Relaxed structures: MnCo2Au

Films of MnCo2Au with (110) faces were cut to different thicknesses. Each has the bulk's composition, and bare surfaces. Indices refer to the conventional cell of the ordered crystal (Pmm2). On the tetragonal axes of the simpler crystal in which Mn and Au aren't told apart, (110) is of the type {110}. The in-plane lattice was held at the bulk's, and all atoms relaxed.

The (110) surface of MnCo2Au (Pmm2), 4.3 Å film, spin-polarized, relaxed in PBE (VASP):
8
Lattice="4.2894 0 0 0 5.8673 0 0 0 15.1445" pbc="T T F"
Au 4.217 1.497 6.432
Co 2.072 3.192 6.504
Mn 2.072 5.736 6.488
Co 4.216 4.243 6.658
Co 2.074 4.243 8.486
Co 4.218 3.192 8.64
Au 2.074 1.497 8.712
Mn 4.218 5.736 8.657

The (110) surface of MnCo2Au (Pmm2), 6.4 Å film, spin-polarized, relaxed in PBE (VASP):
12
Lattice="4.2894 0 0 0 5.8673 0 0 0 17.2891" pbc="T T F"
Au 4.204 1.496 6.437
Mn 2.06 5.721 6.393
Co 2.061 3.22 6.614
Co 4.206 4.262 6.656
Au 2.049 1.434 8.645
Co 4.194 3.107 8.645
Co 2.049 4.327 8.645
Mn 4.194 5.739 8.645
Co 4.181 4.262 10.633
Co 2.037 3.22 10.676
Au 4.183 1.496 10.852
Mn 2.037 5.721 10.896

The (110) surface of MnCo2Au (Pmm2), 8.6 Å film, spin-polarized, relaxed in PBE (VASP):
16
Lattice="4.2894 0 0 0 5.8673 0 0 0 19.4336" pbc="T T F"
Mn 2.234 5.701 6.373
Au 0.085 1.518 6.493
Co 2.24 3.213 6.517
Co 0.09 4.228 6.697
Au 2.207 1.462 8.582
Co 2.243 4.327 8.551
Mn 0.059 5.714 8.64
Co 0.11 3.173 8.8
Co 1.795 3.173 10.633
Mn 1.846 5.714 10.794
Au 3.987 1.462 10.852
Co 3.951 4.327 10.883
Co 1.815 4.228 12.737
Au 1.82 1.518 12.941
Co 3.955 3.213 12.917
Mn 3.96 5.701 13.06
